Relaxed structures: CdSe

The amount of Mn in CdSe was varied, by putting it in place of one Cd atom in cells of 32, 16 and 8 atoms. In each cell the atoms and the lattice relaxed.

Mn substituting for Cd in CdSe (F-43m), 6.25% Mn, spin-polarized, relaxed in PBEsol (VASP):
{"group": "I-43m", "cell": {"a": 12.146}, "sites": [["Cd", "6b", 0, 0, 0.5], ["Cd", "24g", 0.0006, 0.2482, 0.2482], ["Mn", "2a", 0, 0, 0], ["Se", "8c", 0.119, 0.119, 0.119], ["Se", "24g", 0.1248, 0.3743, 0.3743]]}

Mn substituting for Cd in CdSe (F-43m), 12.5% Mn, spin-polarized, relaxed in PBEsol (VASP):
{"group": "F-43m", "cell": {"a": 12.107}, "sites": [["Cd", "4b", 0, 0, 0.5], ["Cd", "24g", 0.0015, 0.25, 0.25], ["Mn", "4a", 0, 0, 0], ["Se", "16e", 0.1202, 0.1202, 0.1202], ["Se", "16e", 0.1251, 0.1251, 0.6251]]}

Mn substituting for Cd in CdSe (F-43m), 25% Mn, spin-polarized, relaxed in PBEsol (VASP):
{"group": "P-43m", "cell": {"a": 6.011}, "sites": [["Cd", "3c", 0, 0.5, 0.5], ["Mn", "1a", 0, 0, 0], ["Se", "4e", 0.2404, 0.2404, 0.7596]]}
